Trigonal KGeAs from first principles

KGeAs was built from KGeSb (R3m) by replacing Sb by As.

How was it computed?
The geometry is from r2SCAN (VASP, 500 eV cutoff) under symmetry constraints. Single-point runs followed with the hybrid HSE06 (VASP).

Computing times, on virtual CPUs of a shared Intel Xeon server
Method | k-points | One run
r2SCAN (VASP) | 8×8×8 | not given
r2SCAN+D3(BJ) (GPAW) | 8×8×8 | 4.8 min on 2 CPUs
r2SCAN50 (VASP) | 5×5×5 | not given
HSE06 (VASP) | 5×5×5 | not given
RPA@r2SCAN (VASP) | n/a | not given
One run is the wall time to compute the 3-atom cell from scratch, at fixed geometry with those k-points, plus any analysis of its bands, orbitals and charges, which differs between methods. The RPA's time for a cell covers about twenty starts of its program, on the primitive cell and several k-meshes, which count as one run.

A mobility here is the drift mobility that phonons alone allow, with no impurities, defects or alloy disorder; a Hall mobility can be 0.6 to 2 times that. It is from the Boltzmann equation at the r2SCAN geometry, with bands fitted to a separate HSE06 run and spin–orbit coupling added. The phonons and couplings are PBEsol's, as the program for them takes no meta-GGA. The phonons are adjusted to match the speeds of sound and zone-centre vibrations of r2SCAN (VASP), and PBEsol's permittivity is lowered by a rule tuned to measured ones. In tests with r2SCAN the mobility was 0.7 to 1.2 times the highest measured one for the purest crystals (Si, Ge, GaAs and InP). Across 33 crystals this ratio was typically 1.3, as it was with PBEsol, and between 0.8 and 5 in four cases out of five. A change of under about 10% can be numerical. For electrons, two kinds of valley lie so close in energy that HSE06's usual error could change the mobility greatly.

Where are the atoms?
The crystal is trigonal (R3m). Its primitive cell in extended XYZ format, in Å:
3
Lattice="-1.9379 3.3566 0 1.9379 3.3566 0 1.9379 -1.1189 -6.3012" pbc="T T T"
K 1.938 3.357 -0.09
Ge 1.938 3.357 -3.805
As 0 2.238 -2.599

What does the calculation predict?
Method | Band gap (eV) | Formation energy (eV/atom) | Volume per atom (Å³) | Electron mobility at 300 K (mean over directions), in cm²/(V s)
r2SCAN | 0.75 | −0.401 | 27.33 | 1431
HSE06 | 1.02 | n/a | n/a | n/a

In r2SCAN the gap is nearly direct; the valence edge is mainly As p and Ge p; the conduction edge is mainly As s, Ge s and Ge p. r2SCAN50 typically makes a semiconductor's gap 2.2 eV too wide. The hybrid r2SCAN50 in the program VASP disagrees on the band gap, giving 3.00 eV. All-electron WC in the program FLEUR disagrees on the band gap, giving 0.35 eV.

What is known of its stability?
At 0 K, r2SCAN finds no imaginary vibration at the zone centre. The RPA's numerical error is about 5 meV per atom in a crystal with a clear gap and 15 in one without, or at times three times that, so it doesn't resolve smaller differences. In RPA@r2SCAN (VASP), at the r2SCAN geometry, this crystal's formation energy from the elements is −0.368 eV/atom.